Relaxed structures: FePd

In FePd, one Fe atom in 16 was replaced by Mn, Co or Ni. All runs used one cell of 32 atoms, in which the atoms and the lattice relaxed.

Mn substituting for Fe in FePd (R-3m), 1 in 16, spin-polarized, relaxed in PBEsol (VASP):
{"group": "R-3m", "cell": {"a": 10.707, "c": 12.856}, "sites": [["Fe", "9e", 0, 0.5, 0], ["Fe", "18f", 0, 0.2559, 0], ["Fe", "18h", 0.0827, 0.1653, 0.6672], ["Mn", "3a", 0, 0, 0], ["Pd", "3b", 0, 0, 0.5], ["Pd", "9d", 0, 0.5, 0.5], ["Pd", "18g", 0, 0.2493, 0.5], ["Pd", "18h", 0.0839, 0.1678, 0.1658]]}

Co substituting for Fe in FePd (R-3m), 1 in 16, spin-polarized, relaxed in PBEsol (VASP):
{"group": "R-3m", "cell": {"a": 10.673, "c": 12.846}, "sites": [["Co", "3a", 0, 0, 0], ["Fe", "9e", 0, 0.5, 0], ["Fe", "18f", 0, 0.2483, 0], ["Fe", "18h", 0.0837, 0.1674, 0.6666], ["Pd", "3b", 0, 0, 0.5], ["Pd", "9d", 0, 0.5, 0.5], ["Pd", "18g", 0, 0.2502, 0.5], ["Pd", "18h", 0.083, 0.1661, 0.1668]]}

Ni substituting for Fe in FePd (R-3m), 1 in 16, spin-polarized, relaxed in PBEsol (VASP):
{"group": "R-3m", "cell": {"a": 10.681, "c": 12.831}, "sites": [["Fe", "9e", 0, 0.5, 0], ["Fe", "18f", 0, 0.2504, 0], ["Fe", "18h", 0.0838, 0.1677, 0.6668], ["Ni", "3a", 0, 0, 0], ["Pd", "3b", 0, 0, 0.5], ["Pd", "9d", 0, 0.5, 0.5], ["Pd", "18g", 0, 0.25, 0.5], ["Pd", "18h", 0.0831, 0.1662, 0.1661]]}
